Relaxed structures: NaSbTe2

In NaSbTe2, every Na atom was replaced by Li, K or Rb. Each began in the structure of NaSbTe2, and the atoms and the lattice relaxed within its symmetry.

NaSbTe2 (R-3m), relaxed in r2SCAN (our DFT code):
{"group": "R-3m", "cell": {"a": 4.403, "c": 22.718}, "sites": [["Na", "3a", 0, 0, 0], ["Sb", "3b", 0, 0, 0.5], ["Te", "6c", 0, 0, 0.2439]]}

NaSbTe2 (R-3m), relaxed in rSCAN (GPAW):
{"group": "R-3m", "cell": {"a": 4.402, "c": 22.73}, "sites": [["Na", "3a", 0, 0, 0], ["Sb", "3b", 0, 0, 0.5], ["Te", "6c", 0, 0, 0.2438]]}

LiSbTe2 (R-3m), relaxed in r2SCAN (our DFT code):
{"group": "R-3m", "cell": {"a": 4.325, "c": 21.242}, "sites": [["Li", "3a", 0, 0, 0], ["Sb", "3b", 0, 0, 0.5], ["Te", "6c", 0, 0, 0.2516]]}

LiSbTe2 (R-3m), relaxed in rSCAN (GPAW):
{"group": "R-3m", "cell": {"a": 4.326, "c": 21.262}, "sites": [["Li", "3a", 0, 0, 0], ["Sb", "3b", 0, 0, 0.5], ["Te", "6c", 0, 0, 0.2513]]}

KSbTe2 (R-3m), relaxed in PBEsol (our DFT code):
{"group": "R-3m", "cell": {"a": 4.42, "c": 24.581}, "sites": [["K", "3a", 0, 0, 0], ["Sb", "3b", 0, 0, 0.5], ["Te", "6c", 0, 0, 0.236]]}

KSbTe2 (R-3m), relaxed in rSCAN (GPAW):
{"group": "R-3m", "cell": {"a": 4.476, "c": 24.731}, "sites": [["K", "3a", 0, 0, 0], ["Sb", "3b", 0, 0, 0.5], ["Te", "6c", 0, 0, 0.236]]}

RbSbTe2 (R-3m), relaxed in PBEsol (our DFT code):
{"group": "R-3m", "cell": {"a": 4.447, "c": 25.434}, "sites": [["Rb", "3a", 0, 0, 0], ["Sb", "3b", 0, 0, 0.5], ["Te", "6c", 0, 0, 0.2331]]}

RbSbTe2 (R-3m), relaxed in rSCAN (GPAW):
{"group": "R-3m", "cell": {"a": 4.508, "c": 25.683}, "sites": [["Rb", "3a", 0, 0, 0], ["Sb", "3b", 0, 0, 0.5], ["Te", "6c", 0, 0, 0.2329]]}
